Computed properties of FePd2PtNi4 (Pmmm)

FePd2PtNi4 was built from FeCo2PtNi4 (Pmmm; itself made from Ni3Fe by substitution) by replacing Co by Pd.

Method
r2SCAN: meta-GGA DFT (our DFT code), gave the structure
HSE06: hybrid DFT (our DFT code), relaxed for itself
PBEsol: plane-wave DFT (our DFT code), relaxed for itself

Computing times, on virtual CPUs of a shared AMD EPYC server
Method | k-points | One run
r2SCAN (our DFT code) | 11×11×6 | 1.8 min on 2 CPUs
PBEsol (our DFT code) | 11×11×6 | 2.5 min on 1 CPU
r2SCAN+rVV10 (our DFT code) | 11×11×6 | 87 s on 2 CPUs
v2-sregTM (VASP) | 11×11×6 | not given
HISS (our DFT code) | 9×9×5 | 48 s on 16 CPUs
HSE06 (our DFT code) | 9×9×5 | 50 s on 16 CPUs
PBEsol+DMFT (w2dynamics) | 10×10×6 | not given
One run is the wall time to compute the 8-atom cell from scratch, at fixed geometry with those k-points, plus any analysis of its bands, orbitals and charges, which differs between methods. DMFT's k-points and times are for primitive cells, which can have fewer atoms, and one run covers its bands and all the iterations of its loop.

r2SCAN tends to overstate a metal's moments. HSE06 tends to make a metal's bands too wide and its moments too large, so a GGA is often nearer to measurement. The density of states is a broadened average over interpolated bands, and can be 20% or more from the value at the Fermi level itself. Bulk FePd2PtNi4 was computed with parallel spins. At its relaxed geometry under PBEsol, one antiparallel start ends within 15 meV per magnetic atom, so the true order is left open.

Structure
The crystal is orthorhombic (Pmmm). Its primitive cell in extended XYZ format, in Å:
8
Lattice="3.7539 0 0 0 3.5882 0 0 0 7.4579" pbc="T T T"
Fe 0 0 3.729
Pd 1.877 0 5.523
Pd 1.877 0 1.934
Ni 0 1.794 5.503
Ni 1.877 1.794 0
Ni 0 1.794 1.955
Ni 1.877 1.794 3.729
Pt 0 0 0

Stability
At 0 K, PBEsol finds no imaginary vibration at the zone centre.

Properties
Property | Method and value
Formation energy (eV/atom) | r2SCAN gives −0.069, HSE06 gives −0.271, PBEsol gives −0.034
Spin moment per atom (μB) | r2SCAN gives 0.92, HSE06 gives 1.02, PBEsol gives 0.80
Volume per atom (Å³) | r2SCAN gives 12.56, HSE06 gives 13.22, PBEsol gives 12.26
Bulk modulus (GPa) | r2SCAN gives 206, PBEsol gives 221
Density of states at E_F (states/eV per atom) | r2SCAN gives 0.94, HSE06 gives 0.33, PBEsol gives 1.21

It has no band gap in r2SCAN, and the states at the Fermi level are mainly Ni d. It has none in HISS or HSE06 either. Dynamical mean-field theory (PBEsol+DMFT in w2dynamics; U = 6.6 eV and J = 0.82 eV on Fe d; U = 8.5 eV and J = 0.93 eV on Ni d; U = 5.1 eV and J = 0.7 eV on Pd d) describes the paramagnet at 600 K. Such results depend on U and J. The paramagnet is a metal whose carriers scatter off the localised d electrons of Fe, so no mass enhancement is given. It has unscreened d moments of up to 2.8 μB.